Computed properties of MgHfRuPt (F-43m)

This crystal was built from MgHfRuRh (F-43m) by replacing Rh by Pt.

Our DFT code relaxed the cell in r2SCAN, with our DFT code's soft PAW datasets, plane waves to 500 eV, Gaussian smearing of 0.1 eV. A copy was also relaxed with PBEsol (our DFT code).

Computing times, on virtual CPUs of a shared Intel Xeon server
Method | k-points | One run
r2SCAN (our DFT code) | 11×11×11 | 61 s on 1 CPU
PBEsol (our DFT code) | 11×11×11 | 44 s on 1 CPU
rSCAN (GPAW) | 11×11×11 | not given
HSE06 (our DFT code) | 9×9×9 | 65 s on 6 CPUs
PBEsol+DMFT (w2dynamics) | 16×16×16 | not given
One run is the wall time to compute the 4-atom cell from scratch, at fixed geometry with those k-points, plus any analysis of its bands, orbitals and charges, which differs between methods. DMFT's k-points and times are for primitive cells, which can have fewer atoms, and one run covers its bands and all the iterations of its loop.

The plasma energy is the unscreened one, from the bands' slopes on the Fermi surface, which was sampled on a fine grid of its own, and not on the k-mesh. It is not the plasmon's energy, which is shifted by transitions between bands. Among metals that have been measured, Drude fits to optical data mostly come within 10% of such values for simple and noble metals. They are up to about 40% lower for transition metals and their compounds, and lower still for strongly correlated ones. Spin-orbit coupling can matter with Hf and Pt: in tests on metals with 5d elements, it lowered the plasma energy by 5% typically and 17% at most. The resistivity is only the part that phonons cause in a perfect, ordered crystal, by the Boltzmann equation with harmonic phonons and no thermal expansion. In tests, half of 74 compounds measured 1.1 to 2 times r2SCAN's value, or 1.2 to 2.1 times PBEsol's, in part from their defects. A quarter measured more, carbides often several times as much, and a few about a third less than was computed. Spin-orbit coupling is left out, and can matter with Hf or Pt: in tests with Ta, W, Re, Ir and Pt, leaving it out put the resistivity 4 to 36% low.

{"space_group": "F-43m (No. 216)", "abc_angstrom": [6.372, 6.372, 6.372], "angles": [90, 90, 90], "sites": [["Mg", "4a", 0, 0, 0], ["Ru", "4c", 0.25, 0.25, 0.25], ["Pt", "4d", 0.25, 0.25, 0.75], ["Hf", "4b", 0, 0, 0.5]]}

Method | Formation energy (eV/atom) | Volume per atom (Å³) | Resistivity from phonons at 300 K (mean over directions), in μΩ cm | Drude plasma energy (mean over directions), in eV
r2SCAN | −0.819 | 16.17 | n/a | 2.09
PBEsol | −0.717 | 15.94 | 10.5 | 2.45

It has no band gap in r2SCAN. It has none in HSE06 either. With a finer grid through the Fermi surface, r2SCAN gives a Drude plasma energy (mean over directions) of 2.14 eV. Dynamical mean-field theory (PBEsol+DMFT in w2dynamics; U = 4.7 eV and J = 0.62 eV on Ru d) describes the paramagnet at 600 K. Such results depend on U and J. The paramagnet is a Fermi liquid. It has a mass enhancement of 1.0 and no large unscreened d moment.

At 0 K, r2SCAN finds no imaginary vibration in a supercell of 256 atoms.